Crystal record: Mg4Y6AlZn (P2/m)

This crystal was modelled from Mg2Y3In (P-3m1) by replacing In by Al, then making a 1 + 1 superlattice of Al and Zn (11-20) planes ({110} on the underlying cubic axes).

Method
r2SCAN: meta-GGA DFT (VASP), gave the structure
HSE06: hybrid DFT (VASP), at the r2SCAN geometry
PBEsol: plane-wave DFT (VASP), relaxed for itself
SevenNet-l3i5: machine-learned potential, relaxed for itself

Computing times, on virtual CPUs of a shared Intel Xeon server
Method | k-points | One run
r2SCAN (VASP) | 7×5×4 | not given
r2SCAN (GPAW) | 7×5×4 | 7.5 min on 8 CPUs
PBEsol (VASP) | 7×5×4 | not given
MS1 (VASP) | 7×5×4 | not given
HSE06 (VASP) | 8×6×4 | not given
SevenNet-l3i5 | n/a | under 1 s on 1 CPU
One run is the wall time to compute the 12-atom cell from scratch, at fixed geometry with those k-points, plus any analysis of its bands, orbitals and charges, which differs between methods. HSE06 (VASP) takes its exact exchange from every second k-point along each axis.

HSE06 tends to make a metal's bands too wide and its moments too large, so a GGA is often nearer to measurement. The density of states is a broadened average over interpolated bands, and can be 20% or more from the value at the Fermi level itself.

Structure
The crystal is monoclinic, P2/m (No. 10), with a = 6.466 Å, b = 5.264 Å, c = 9.125 Å, β = 90.0°. Its sites are Mg 2m (0.153, 0, 0.335), 2n (0.151, 1/2, 0.832); Y 1a (0, 0, 0), 1f (0, 1/2, 1/2), 2m (0.654, 0, 0.331), 2n (0.345, 1/2, 0.165); Zn 1d (1/2, 0, 0); Al 1h (1/2, 1/2, 1/2).

Properties
Property | Method and value
Formation energy (eV/atom) | r2SCAN gives −0.229, PBEsol gives −0.193, SevenNet-l3i5 gives −0.208
Volume per atom (Å³) | r2SCAN gives 25.89, PBEsol gives 24.88, SevenNet-l3i5 gives 25.78
Bulk modulus (GPa) | SevenNet-l3i5 gives 47
Density of states within 0.4 eV of E_F (states/eV per atom) | r2SCAN gives 0.84, HSE06 gives 0.70, PBEsol gives 0.93

It has no band gap in r2SCAN, and the states at the Fermi level are mainly Y d. It has none in HSE06 either.

Stability
At 0 K, SevenNet-l3i5 finds no imaginary vibration in a supercell of 48 atoms.